CsRb2MnF6 (P-1)

The starting structure is that of Rb2KCrF6 (Fm-3m), with Cr replaced by Mn, and K replaced by Cs.

Method
VASP relaxed the atoms and the lattice in PBE+U, with PBE PAW potentials (F, Mn_pv, Rb_sv, Cs_sv), a 520 eV cutoff, Gaussian smearing of 0.05 eV, U = 3.9 eV on Mn d and 4×4×4 k-points along the computed cell's own vectors. r2SCAN was run once at that geometry, with no U, from the same starting spins. The spins are collinear and spin–orbit coupling is left out, so no moment has an orbital part. An atom's moment is the part within a sphere round it, so the atoms' moments needn't add up to the cell's. In a test, such moments on V to Ni lay typically 0.2 to 0.4 μB from measured ordered moments. In a test, a search of spin orders like the one below ended with antiparallel spins for three in four known antiferromagnets, and with parallel ones for seven in eight ferromagnets.

Computing times, on virtual CPUs of a shared Intel Xeon server
Method | k-points | Work | Runs | Total CPU time
PBE+U (VASP) | 4×4×4 | 1 cell of 10 atoms, relaxed | 45 | 11 h
r2SCAN (VASP) | 4×4×4 | 1 cell of 10 atoms, fixed geometry | 1 | 50 min
A total includes any relaxation, mostly from another method's geometry, and further runs for band edges, spin states, other properties or references, whose cells and meshes can differ.

The PBE+U formation energy is against the pure elements, each relaxed by the same method but with no U on Mn. It includes the fitted corrections of Wang et al. (2021) that the Materials Project uses: −0.462 eV for each F and −1.668 eV for each Mn. In a test on known compounds, such values lay typically 0.05 eV per atom from measured enthalpies, and over 0.18 in one case of ten. It doesn't show whether the crystal is stable against other compounds.

Structure
The crystal is triclinic (P-1). Its 10-atom cell in fractional coordinates:
a, b, c = 6.873, 6.186, 6.744 Å; α, β, γ = 61.99°, 60.69°, 61.37°
F 0.8252 0.7969 0.2924
F 0.6991 0.1982 0.882
F 0.2941 0.8044 0.1187
F 0.885 0.2554 0.1477
F 0.168 0.2057 0.7083
F 0.1082 0.7472 0.8529
Mn 0.9966 0.0013 0.0003
Rb 0.2441 0.2826 0.2206
Rb 0.7492 0.7199 0.7801
Cs 0.4966 0.5013 0.5003

Spin moments in μB, in the same order of atoms:
PBE+U: −0.01 0.05 0.05 −0.01 −0.01 −0.01 3.83 0.00 0.00 0.00
r2SCAN: 0.01 0.06 0.06 0.00 0.01 0.00 3.75 0.00 0.00 0.00

Results
Net spin moment of the 10-atom cell: PBE+U gives 4.00 μB, r2SCAN gives 4.00 μB
Formation energy: PBE+U gives −2.960 eV/atom
Volume: PBE+U gives 20.88 Å³ per atom

In PBE+U the state given has parallel spins, and a gap at the computed k-points. Its spins started with sizes of 5 μB on Mn. The crystal was first relaxed from a start with parallel spins, and two other patterns of signs were then tried at that geometry. The first state was taken further. The nearest other had antiparallel spins that cancel, and lay within 1 meV per atom of Mn of it, above or below. So small a difference leaves the true order open. While the symmetry was kept, the lowest of these states had partly filled d levels and no gap. So it was relaxed again with no symmetry, which lets the d orbitals fill otherwise. That lowered it by 80 meV per atom, and gave the structure and values here. The orders weren't compared again. Any distortions of under 0.02 Å were then averaged out. The crystal started in the space group Fm-3m and ended in P-1. That change may belong to this one state at 0 K, and need not be seen in a sample.